Relaxed structures from a DFT study of Sn on Ti's site in SrTiO3 (Pm-3m)

They can include metastable forms and reference structures, such as a clean host or a free molecule. Learned potentials proposed many of the starting structures, and made any amorphous part.

A periodic cell (36 O, 1 Sn, 12 Sr and 11 Ti atoms), relaxed in r2SCAN:
60
Lattice="3.9067 7.8133 3.9067 3.9067 3.9067 -7.8133 -3.9067 7.8133 -3.9067" pbc="T T T"
Sr 3.883 7.828 -7.835
O 1.962 9.749 -7.813
Sr -0.023 11.699 -7.792
Sr 3.925 11.704 -7.794
O 1.941 13.669 -7.757
O -0.006 5.877 -5.857
Ti 1.932 5.858 -5.861
O 3.85 5.855 -5.87
O 1.943 7.817 -5.857
O 5.86 7.872 -5.853
Ti -1.957 9.765 -5.881
O 0.003 9.772 -5.883
Ti 1.95 9.765 -5.858
O 3.905 9.789 -5.866
Ti 5.851 9.785 -5.867
O 3.908 13.669 -5.859
Ti 5.858 13.673 -5.86
O 5.852 15.619 -5.861
O 3.903 17.567 -5.859
O 1.944 11.715 -5.845
O -0.004 13.669 -5.836
Ti 1.954 13.672 -5.839
O 1.951 15.628 -5.843
O -1.944 9.771 -3.964
O 1.949 1.964 -3.912
O 1.941 5.871 -3.904
Sr 0.022 7.793 -3.928
Sr 3.882 7.831 -3.885
O 1.968 9.755 -3.91
O 5.862 9.787 -3.903
Sr 0.021 11.737 -3.928
Sr 3.901 11.723 -3.903
Sr 7.791 11.705 -3.928
O 1.959 13.661 -3.902
O 5.843 13.672 -3.911
Sr 3.9 15.622 -3.903
O 1.963 3.911 -1.969
O 0.001 5.835 -1.95
Ti 1.953 5.858 -1.955
O -1.952 7.755 -1.962
O 1.961 7.809 -1.957
O 3.912 9.748 -1.955
Sn -1.953 9.766 -1.953
Ti 1.972 9.765 -1.951
Ti 5.868 9.765 -1.963
O 1.978 11.721 -1.962
O 0.003 13.688 -1.956
O 1.957 15.625 -1.97
Ti -1.947 5.841 -1.946
O 0.056 9.773 -1.946
O 5.835 11.718 -1.945
Ti 1.943 13.671 -1.945
O 1.943 5.878 -0.001
Sr 3.911 7.816 -0.003
O 1.968 9.767 0.003
Sr 0.019 11.732 0.02
Sr 3.911 11.715 -0.003
O 1.949 13.652 -0.004
O 1.958 7.821 1.953
O 3.903 9.771 1.951

A periodic cell (36 O, 1 Sn, 12 Sr and 11 Ti atoms, charge +2), relaxed in r2SCAN:
60
Lattice="3.9067 7.8133 3.9067 3.9067 3.9067 -7.8133 -3.9067 7.8133 -3.9067" pbc="T T T"
Ti 1.927 9.665 -9.77
O 1.359 11.886 -9.751
O 1.972 9.822 -7.85
O 2.075 5.869 -7.781
O 2.044 13.728 -7.771
Sr 3.953 15.654 -7.744
Sr -0.057 11.659 -7.641
Ti 1.83 5.818 -5.87
O 0.024 5.949 -5.86
O 2.178 7.774 -5.868
O 5.608 7.891 -5.874
O 0.036 9.698 -5.877
Ti -1.974 9.765 -5.869
Ti 1.982 9.765 -5.865
Ti 5.817 9.799 -5.877
O 3.915 9.915 -5.876
O 1.933 11.725 -5.853
Ti 1.963 13.697 -5.851
O 3.886 17.462 -5.864
O 4.121 5.181 -5.833
O 0.005 13.642 -5.838
O 3.952 13.708 -5.782
O 1.916 15.616 -5.812
Sr 0.076 7.823 -3.97
Sr 0.057 11.771 -3.996
O 1.97 1.985 -3.901
Sr 0.023 3.885 -3.906
O -1.98 5.946 -3.894
O 2.029 5.872 -3.941
O -1.892 9.793 -3.945
O 1.996 9.775 -3.911
O 5.864 9.769 -3.914
Sr 3.879 11.719 -3.921
O 1.966 13.641 -3.887
Sr 3.861 15.632 -3.9
Sr 3.9 7.874 -3.834
O 0.015 1.96 -1.958
O -1.877 3.941 -1.97
O 1.9 3.936 -1.964
Ti 1.962 5.913 -1.96
O -0.058 6.081 -1.99
O 2.047 7.819 -1.958
O 0.104 9.645 -1.958
Ti 5.883 9.779 -1.958
Sn -1.818 9.9 -1.957
O 5.746 11.705 -1.966
O -0.017 13.59 -1.971
Ti 1.881 13.678 -1.958
O 1.907 15.618 -1.993
O 3.918 9.74 -1.933
Ti 2.035 9.786 -1.949
O 2.004 11.729 -1.91
Sr -0.005 3.97 -0.075
O 1.931 5.888 -0.014
Sr 3.923 7.825 -0.028
O 1.966 9.783 0.03
Sr 0.058 7.823 0.052
O 1.995 7.831 1.947
Ti 1.97 9.729 1.957
Sr 3.853 7.757 3.768

A periodic cell (36 O, 1 Sn, 12 Sr and 11 Ti atoms, charge +2), relaxed in HSE06:
60
Lattice="3.9067 7.8133 3.9067 3.9067 3.9067 -7.8133 -3.9067 7.8133 -3.9067" pbc="T T T"
Ti 1.929 9.645 -9.774
O -0.009 9.796 -9.786
O 1.881 11.733 -9.748
O 0.586 12.481 -9.74
O 1.954 9.729 -7.819
O -1.912 9.793 -7.796
Sr 3.913 11.737 -7.787
O 2.022 13.753 -7.767
O 2.138 5.852 -7.75
Sr 3.935 15.668 -7.731
Sr -0.074 11.634 -7.608
Ti 1.764 5.9 -5.877
O 0.01 6.049 -5.873
O 5.453 7.9 -5.876
Ti -2.033 9.774 -5.867
Ti 1.932 9.777 -5.87
Ti 5.746 9.806 -5.894
O 3.909 9.999 -5.891
O 1.858 11.723 -5.873
O 5.822 15.627 -5.853
O 2.212 7.778 -5.838
O 0.045 9.658 -5.841
O 3.953 13.617 -5.766
Ti 1.94 13.731 -5.841
O 2.017 15.623 -5.809
O 2.06 5.86 -3.952
Sr 0.041 11.779 -4.006
Sr 0.014 3.9 -3.903
Sr 0.005 7.852 -3.937
O -1.941 9.804 -3.942
O 2.028 9.781 -3.902
O 5.839 9.783 -3.911
Sr 3.863 11.74 -3.932
O 1.941 13.651 -3.896
Sr 3.824 15.671 -3.912
Sr 3.871 7.909 -3.804
O 0.015 2.03 -1.987
O 1.969 3.939 -1.956
O -0.056 5.941 -2.001
Ti 1.96 5.923 -1.964
O 1.906 7.829 -1.971
Ti 2.031 9.83 -1.969
Ti 5.885 9.847 -1.966
Sn -1.834 9.946 -1.952
O 0.105 9.929 -1.978
O -0.021 13.501 -1.957
Ti 1.834 13.671 -1.96
O 1.832 15.616 -1.964
O 3.903 5.924 -1.93
O 3.923 9.686 -1.901
O 2.139 11.742 -1.944
O 5.74 11.737 -1.946
Sr -0.046 3.981 -0.103
O 1.933 5.898 -0.014
Sr 3.898 7.844 -0.038
O 1.942 9.78 0.034
O 1.932 13.659 -0.012
O 2.062 7.828 1.941
Ti 1.929 9.723 1.93
Sr 3.834 7.717 3.743

A periodic cell (36 O, 1 Sn, 12 Sr and 11 Ti atoms), relaxed in HSE06:
60
Lattice="3.9067 7.8133 3.9067 3.9067 3.9067 -7.8133 -3.9067 7.8133 -3.9067" pbc="T T T"
Sn 1.951 13.674 -9.768
Sr 3.886 7.825 -7.831
O 1.964 9.749 -7.816
Sr -0.021 11.702 -7.789
Sr 3.928 11.704 -7.791
Sr 3.927 15.639 -7.792
O 1.945 13.668 -7.748
O -0.005 5.876 -5.856
Ti 1.928 5.857 -5.861
O 3.838 5.854 -5.868
O 1.944 7.818 -5.856
O 5.861 7.88 -5.852
Ti -1.955 9.764 -5.883
O 0.006 9.771 -5.886
Ti 1.95 9.766 -5.859
O 3.907 9.79 -5.862
Ti 5.852 9.784 -5.866
O 3.908 13.668 -5.856
Ti 5.858 13.672 -5.86
O 5.854 15.619 -5.86
O 3.899 17.567 -5.857
O 1.945 11.716 -5.843
O -0.005 13.67 -5.835
Ti 1.952 13.673 -5.837
O 1.954 15.629 -5.842
O -1.944 9.771 -3.974
O 1.949 1.963 -3.911
O 1.937 5.87 -3.902
Sr 0.018 7.793 -3.932
Sr 3.885 7.83 -3.884
O 1.967 9.756 -3.912
O 5.866 9.788 -3.901
Sr 0.018 11.738 -3.932
Sr 3.9 11.723 -3.9
O 1.958 13.664 -3.902
O 5.842 13.671 -3.911
Sr 3.902 15.62 -3.9
O 1.96 3.912 -1.973
O -0.001 5.834 -1.952
Ti 1.955 5.859 -1.954
O -1.95 7.744 -1.961
O 1.959 7.809 -1.96
O 3.911 9.749 -1.958
Ti 1.977 9.767 -1.951
Ti 5.866 9.765 -1.962
O 1.975 11.722 -1.964
O 0.007 13.688 -1.956
O 1.953 15.625 -1.973
Ti -1.949 5.839 -1.949
O 0.066 9.772 -1.947
O 5.836 11.718 -1.944
Ti 1.945 13.672 -1.945
O 1.941 5.878 0.001
Sr 3.907 7.817 -0.008
O 1.968 9.767 0.003
Sr 3.908 11.713 -0.008
O 1.947 13.651 -0.007
O 3.905 9.771 1.948
O 1.96 7.819 1.955
Sr 3.887 7.801 3.887

A periodic cell (36 O, 1 Sn, 12 Sr and 11 Ti atoms, charge +2), relaxed in DD-RSH-CAM:
60
Lattice="3.9067 7.8133 3.9067 3.9067 3.9067 -7.8133 -3.9067 7.8133 -3.9067" pbc="T T T"
Ti 1.934 9.641 -9.776
O 1.893 11.729 -9.764
O 0.621 12.477 -9.746
O 1.953 9.745 -7.827
O -1.929 9.788 -7.796
Sr 3.928 11.729 -7.782
O 2.018 13.753 -7.767
O 2.095 5.854 -7.748
Sr 3.937 15.673 -7.729
Sr -0.084 11.645 -7.617
Ti 1.75 5.893 -5.872
O -0.001 6.015 -5.869
O 5.501 7.902 -5.866
Ti -2.022 9.764 -5.86
Ti 1.941 9.783 -5.875
Ti 5.76 9.81 -5.888
O 3.908 9.973 -5.886
O 1.881 11.729 -5.87
Ti 5.845 13.639 -5.874
O 5.837 15.623 -5.853
O 3.898 17.578 -5.872
O 2.173 7.776 -5.846
O 0.039 9.673 -5.848
O 3.941 13.634 -5.786
Ti 1.947 13.732 -5.842
O 1.989 15.63 -5.821
O 2.042 5.871 -3.957
Sr 0.05 11.783 -4.014
Sr 0.012 3.892 -3.9
Sr 0.015 7.847 -3.936
O -1.928 9.825 -3.94
O 2.013 9.777 -3.907
O 5.845 9.79 -3.909
Sr 3.858 11.729 -3.934
O 1.941 13.666 -3.896
Sr 3.823 15.672 -3.916
Sr 3.866 7.915 -3.808
O 0.012 2.014 -1.972
O 1.952 3.94 -1.96
O -0.055 5.935 -1.998
Ti 1.968 5.915 -1.964
O 1.926 7.831 -1.967
Ti 2.028 9.822 -1.961
Ti 5.884 9.838 -1.957
Sn -1.816 9.943 -1.952
O 0.113 9.896 -1.967
O 2.093 11.742 -1.956
O -0.024 13.538 -1.967
Ti 1.842 13.666 -1.953
O 1.857 15.622 -1.955
O 3.898 5.914 -1.931
O 3.922 9.714 -1.915
O 5.771 11.743 -1.94
Sr -0.043 3.985 -0.093
O 1.924 5.897 -0.017
Sr 3.902 7.843 -0.036
O 1.956 9.788 0.033
O 1.915 13.657 -0.01
O 2.028 7.832 1.938
Sr 3.821 7.728 3.751

A periodic cell (36 O, 1 Sn, 12 Sr and 11 Ti atoms), relaxed in DD-RSH-CAM:
60
Lattice="3.9067 7.8133 3.9067 3.9067 3.9067 -7.8133 -3.9067 7.8133 -3.9067" pbc="T T T"
Sn 1.951 13.674 -9.768
Sr 3.886 7.825 -7.831
O 1.964 9.749 -7.817
Sr -0.021 11.702 -7.789
Sr 3.927 11.704 -7.791
O 1.945 13.668 -7.747
O -0.004 5.875 -5.856
Ti 1.929 5.858 -5.861
O 3.837 5.854 -5.868
O 1.944 7.819 -5.856
O 5.861 7.882 -5.852
Ti -1.954 9.765 -5.882
O 0.007 9.771 -5.886
Ti 1.951 9.766 -5.86
O 3.908 9.79 -5.862
Ti 5.854 9.784 -5.865
O 3.908 13.668 -5.856
Ti 5.858 13.672 -5.86
O 5.854 15.618 -5.86
O 3.898 17.567 -5.858
O 1.945 11.715 -5.843
Ti 1.952 13.673 -5.838
O 1.954 15.629 -5.842
O -1.944 9.771 -3.975
O 1.95 1.962 -3.91
O 1.937 5.87 -3.901
Sr 0.017 7.793 -3.932
Sr 3.886 7.83 -3.884
O 1.967 9.756 -3.912
O 5.866 9.788 -3.899
Sr 0.017 11.738 -3.932
Sr 3.9 11.724 -3.9
O 1.957 13.665 -3.903
O 5.843 13.671 -3.911
Sr 3.902 15.62 -3.899
O 1.96 3.912 -1.972
Ti -1.95 5.839 -1.95
O -0.001 5.834 -1.952
Ti 1.954 5.859 -1.953
O -1.95 7.743 -1.96
O 1.959 7.809 -1.96
Ti 1.976 9.767 -1.951
O 3.91 9.75 -1.958
Ti 5.864 9.766 -1.96
O 1.973 11.722 -1.963
O 0.008 13.688 -1.955
O 1.953 15.625 -1.973
O 3.901 5.857 -1.929
O 0.068 9.771 -1.947
O 5.837 11.718 -1.945
Ti 1.947 13.672 -1.947
O 1.941 5.877 0.002
Sr 3.907 7.817 -0.009
O 1.967 9.767 0.003
Sr 0.02 11.732 0.021
Sr 3.908 11.713 -0.009
O 1.946 13.652 -0.008
O 3.905 9.771 1.948
O 1.96 7.819 1.955
Sr 3.887 7.801 3.888

A periodic cell (36 O, 12 Sr and 12 Ti atoms), relaxed in HSE06:
60
Lattice="3.9067 7.8133 3.9067 3.9067 3.9067 -7.8133 -3.9067 7.8133 -3.9067" pbc="T T T"
O 0.01 9.84 -9.77
Ti 1.923 13.641 -9.769
O 1.989 5.865 -7.796
Sr 3.892 7.804 -7.81
O -1.926 9.757 -7.802
O 1.954 9.764 -7.804
Sr -0.02 11.722 -7.821
Sr 3.891 11.715 -7.824
O 1.985 13.666 -7.802
Sr 3.891 15.619 -7.817
O 0.027 5.934 -5.863
Ti 1.909 5.884 -5.872
Ti 5.81 9.74 -5.868
Ti -1.992 9.779 -5.862
Ti 1.908 9.783 -5.869
O 3.936 9.846 -5.864
O 1.896 11.706 -5.852
Ti 5.829 13.639 -5.873
Ti 1.931 13.692 -5.863
O 3.931 5.779 -5.831
O 2.056 7.803 -5.846
O 5.809 7.819 -5.848
O 0.029 9.681 -5.836
O 3.928 13.588 -5.832
O 2.047 15.608 -5.846
O 5.797 15.632 -5.846
O -1.921 5.862 -3.897
O 1.955 5.852 -3.892
Sr -0.022 7.816 -3.904
Sr 3.895 7.819 -3.907
O -1.949 9.763 -3.897
O 1.983 9.759 -3.893
O 5.86 9.759 -3.893
Sr -0.023 11.72 -3.908
Sr 3.883 11.723 -3.905
Sr 7.797 11.715 -3.901
O 1.96 13.664 -3.897
Sr 3.885 15.631 -3.912
O 0.025 2.036 -1.954
Ti -1.96 5.826 -1.96
Ti 1.94 5.869 -1.965
O 3.923 5.929 -1.958
O 0.02 9.844 -1.955
Ti 1.938 9.78 -1.968
Ti 5.855 9.79 -1.958
Ti 1.903 13.684 -1.956
O 2.054 3.899 -1.94
O 0.01 5.775 -1.925
O -1.858 7.815 -1.943
O 1.887 7.802 -1.942
O 3.919 9.683 -1.926
O 2.051 11.712 -1.936
O 5.801 11.707 -1.945
O 0.029 13.596 -1.93
O 1.9 15.62 -1.946
O 1.986 5.86 0.014
Sr 3.887 7.82 -0.008
O 1.953 9.759 0.021
Sr 3.895 11.722 -0.007
O 2.058 7.821 1.974

A periodic cell (36 O, 12 Sr and 12 Ti atoms), relaxed in DD-RSH-CAM:
60
Lattice="3.9067 7.8133 3.9067 3.9067 3.9067 -7.8133 -3.9067 7.8133 -3.9067" pbc="T T T"
Ti 1.949 9.737 -9.769
O 0.001 9.806 -9.765
Ti 1.921 13.647 -9.765
O 1.972 5.86 -7.8
Sr 3.889 7.801 -7.809
O -1.944 9.754 -7.805
O 1.954 9.766 -7.807
Sr -0.022 11.719 -7.819
Sr 3.89 11.713 -7.823
O 1.968 13.663 -7.805
Sr 3.889 15.618 -7.815
O 0.022 5.902 -5.858
Ti 1.907 5.876 -5.865
O 2.015 7.803 -5.853
Ti 5.813 9.743 -5.863
Ti -1.988 9.769 -5.857
Ti 1.913 9.777 -5.865
O 3.929 9.812 -5.858
O 1.919 11.705 -5.853
Ti 5.833 13.644 -5.867
Ti 1.934 13.685 -5.86
O 2.006 15.607 -5.852
O 3.924 5.811 -5.843
O 5.833 7.819 -5.848
O 0.022 9.713 -5.848
O 3.919 13.619 -5.842
O 5.82 15.631 -5.846
O -1.937 5.859 -3.901
O 1.957 5.855 -3.896
Sr -0.024 7.811 -3.901
Sr 3.89 7.817 -3.906
O -1.949 9.765 -3.901
O 1.965 9.757 -3.896
O 5.86 9.761 -3.896
Sr -0.025 11.715 -3.908
Sr 3.879 11.72 -3.904
Sr 7.792 11.713 -3.899
O 1.959 13.667 -3.899
Sr 3.882 15.628 -3.909
Ti 1.945 5.861 -1.959
O 3.913 5.897 -1.952
Ti 1.938 9.771 -1.962
Ti 5.856 9.784 -1.953
Ti 1.904 13.676 -1.952
O 0.017 2.001 -1.949
O 2.009 3.9 -1.947
O 0.001 5.808 -1.938
O -1.9 7.815 -1.948
O 1.91 7.803 -1.942
O 3.91 9.714 -1.937
O 0.012 9.812 -1.95
O 2.011 11.713 -1.943
O 5.822 11.706 -1.945
O 0.022 13.625 -1.941
O 1.923 15.621 -1.946
O 1.968 5.856 0.011
Sr 3.886 7.817 -0.007
O 1.952 9.762 0.018
Sr 3.89 11.717 -0.003
O 2.015 7.82 1.965
